Relaxed structures: CdHg2ZnTe4

In CdHg2ZnTe4, every Cd atom was replaced by Be, Mg, Sn or Pb. Each began in the structure of CdHg2ZnTe4, and the atoms and the lattice relaxed within its symmetry.

CdHg2ZnTe4 (P-4m2), relaxed in PBEsol:
{"group": "P-4m2", "cell": {"a": 4.515, "c": 12.826}, "sites": [["Cd", "1c", 0.5, 0.5, 0.5], ["Hg", "2e", 0, 0, 0.2405], ["Te", "2g", 0, 0.5, 0.1099], ["Te", "2g", 0, 0.5, 0.6291], ["Zn", "1b", 0.5, 0.5, 0]]}

CdHg2ZnTe4 (P-4m2), relaxed in r2SCAN+rVV10+SOC:
{"group": "P-4m2", "cell": {"a": 4.519, "c": 12.835}, "sites": [["Cd", "1c", 0.5, 0.5, 0.5], ["Hg", "2e", 0, 0, 0.2401], ["Te", "2g", 0, 0.5, 0.1101], ["Te", "2g", 0, 0.5, 0.63], ["Zn", "1b", 0.5, 0.5, 0]]}

BeHg2ZnTe4 (P-4m2), relaxed in PBEsol:
{"group": "P-4m2", "cell": {"a": 4.331, "c": 12.524}, "sites": [["Be", "1c", 0.5, 0.5, 0.5], ["Hg", "2e", 0, 0, 0.2592], ["Te", "2g", 0, 0.5, 0.1186], ["Te", "2g", 0, 0.5, 0.5998], ["Zn", "1b", 0.5, 0.5, 0]]}

BeHg2ZnTe4 (P-4m2), relaxed in r2SCAN:
{"group": "P-4m2", "cell": {"a": 4.365, "c": 12.671}, "sites": [["Be", "1c", 0.5, 0.5, 0.5], ["Hg", "2e", 0, 0, 0.2587], ["Te", "2g", 0, 0.5, 0.1182], ["Te", "2g", 0, 0.5, 0.6004], ["Zn", "1b", 0.5, 0.5, 0]]}

BeHg2ZnTe4 (P-4m2), relaxed in r2SCAN+rVV10+SOC:
{"group": "P-4m2", "cell": {"a": 4.335, "c": 12.556}, "sites": [["Be", "1c", 0.5, 0.5, 0.5], ["Hg", "2e", 0, 0, 0.2588], ["Te", "2g", 0, 0.5, 0.1188], ["Te", "2g", 0, 0.5, 0.6008], ["Zn", "1b", 0.5, 0.5, 0]]}

MgHg2ZnTe4 (P-4m2), relaxed in PBEsol:
{"group": "P-4m2", "cell": {"a": 4.512, "c": 12.748}, "sites": [["Hg", "2e", 0, 0, 0.2417], ["Mg", "1c", 0.5, 0.5, 0.5], ["Te", "2g", 0, 0.5, 0.1105], ["Te", "2g", 0, 0.5, 0.6268], ["Zn", "1b", 0.5, 0.5, 0]]}

MgHg2ZnTe4 (P-4m2), relaxed in r2SCAN:
{"group": "P-4m2", "cell": {"a": 4.546, "c": 12.858}, "sites": [["Hg", "2e", 0, 0, 0.2424], ["Mg", "1c", 0.5, 0.5, 0.5], ["Te", "2g", 0, 0.5, 0.1107], ["Te", "2g", 0, 0.5, 0.6253], ["Zn", "1b", 0.5, 0.5, 0]]}

MgHg2ZnTe4 (P-4m2), relaxed in r2SCAN+rVV10+SOC:
{"group": "P-4m2", "cell": {"a": 4.513, "c": 12.747}, "sites": [["Hg", "2e", 0, 0, 0.242], ["Mg", "1c", 0.5, 0.5, 0.5], ["Te", "2g", 0, 0.5, 0.111], ["Te", "2g", 0, 0.5, 0.6262], ["Zn", "1b", 0.5, 0.5, 0]]}

SnHg2ZnTe4 (P-4m2), unstable to distortion according to a learned potential, relaxed in PBEsol:
{"group": "P-4m2", "cell": {"a": 4.527, "c": 13.629}, "sites": [["Hg", "2e", 0, 0, 0.2255], ["Sn", "1c", 0.5, 0.5, 0.5], ["Te", "2g", 0, 0.5, 0.1028], ["Te", "2g", 0, 0.5, 0.6512], ["Zn", "1b", 0.5, 0.5, 0]]}

SnHg2ZnTe4 (P-4m2), unstable to distortion according to a learned potential, relaxed in r2SCAN:
{"group": "P-4m2", "cell": {"a": 4.574, "c": 13.747}, "sites": [["Hg", "2e", 0, 0, 0.2252], ["Sn", "1c", 0.5, 0.5, 0.5], ["Te", "2g", 0, 0.5, 0.1025], ["Te", "2g", 0, 0.5, 0.6515], ["Zn", "1b", 0.5, 0.5, 0]]}

SnHg2ZnTe4 (P-4m2), unstable to distortion according to a learned potential, relaxed in r2SCAN+rVV10+SOC:
{"group": "P-4m2", "cell": {"a": 4.515, "c": 13.738}, "sites": [["Hg", "2e", 0, 0, 0.225], ["Sn", "1c", 0.5, 0.5, 0.5], ["Te", "2g", 0, 0.5, 0.1029], ["Te", "2g", 0, 0.5, 0.652], ["Zn", "1b", 0.5, 0.5, 0]]}

PbHg2ZnTe4 (P-4m2), unstable to distortion according to a learned potential, relaxed in PBEsol:
{"group": "P-4m2", "cell": {"a": 4.561, "c": 13.587}, "sites": [["Hg", "2e", 0, 0, 0.2237], ["Pb", "1c", 0.5, 0.5, 0.5], ["Te", "2g", 0, 0.5, 0.102], ["Te", "2g", 0, 0.5, 0.655], ["Zn", "1b", 0.5, 0.5, 0]]}

PbHg2ZnTe4 (P-4m2), unstable to distortion according to a learned potential, relaxed in r2SCAN:
{"group": "P-4m2", "cell": {"a": 4.601, "c": 13.737}, "sites": [["Hg", "2e", 0, 0, 0.2234], ["Pb", "1c", 0.5, 0.5, 0.5], ["Te", "2g", 0, 0.5, 0.1017], ["Te", "2g", 0, 0.5, 0.6549], ["Zn", "1b", 0.5, 0.5, 0]]}

PbHg2ZnTe4 (P-4m2), unstable to distortion according to a learned potential, relaxed in r2SCAN+rVV10+SOC:
{"group": "P-4m2", "cell": {"a": 4.548, "c": 13.693}, "sites": [["Hg", "2e", 0, 0, 0.2232], ["Pb", "1c", 0.5, 0.5, 0.5], ["Te", "2g", 0, 0.5, 0.1021], ["Te", "2g", 0, 0.5, 0.6558], ["Zn", "1b", 0.5, 0.5, 0]]}

MgHg2ZnTe4 (P-4m2), held on the lattice of CdHg2ZnTe4, relaxed in HSE06:
{"group": "P-4m2", "cell": {"a": 4.562, "c": 12.94}, "sites": [["Hg", "2e", 0, 0, 0.2432], ["Mg", "1c", 0.5, 0.5, 0.5], ["Te", "2g", 0, 0.5, 0.1123], ["Te", "2g", 0, 0.5, 0.6255], ["Zn", "1b", 0.5, 0.5, 0]]}

MgHg2ZnTe4 (P-4m2), held on the lattice of CdHg2ZnTe4, relaxed in PBEsol:
{"group": "P-4m2", "cell": {"a": 4.515, "c": 12.826}, "sites": [["Hg", "2e", 0, 0, 0.2417], ["Mg", "1c", 0.5, 0.5, 0.5], ["Te", "2g", 0, 0.5, 0.1106], ["Te", "2g", 0, 0.5, 0.627], ["Zn", "1b", 0.5, 0.5, 0]]}

MgHg2ZnTe4 (P-4m2), held on the lattice of CdHg2ZnTe4, relaxed in r2SCAN:
{"group": "P-4m2", "cell": {"a": 4.555, "c": 12.95}, "sites": [["Hg", "2e", 0, 0, 0.2424], ["Mg", "1c", 0.5, 0.5, 0.5], ["Te", "2g", 0, 0.5, 0.1108], ["Te", "2g", 0, 0.5, 0.6255], ["Zn", "1b", 0.5, 0.5, 0]]}

MgHg2ZnTe4 (P-4m2), held on the lattice of CdHg2ZnTe4, relaxed in r2SCAN+rVV10+SOC:
{"group": "P-4m2", "cell": {"a": 4.519, "c": 12.835}, "sites": [["Hg", "2e", 0, 0, 0.242], ["Mg", "1c", 0.5, 0.5, 0.5], ["Te", "2g", 0, 0.5, 0.1111], ["Te", "2g", 0, 0.5, 0.6264], ["Zn", "1b", 0.5, 0.5, 0]]}
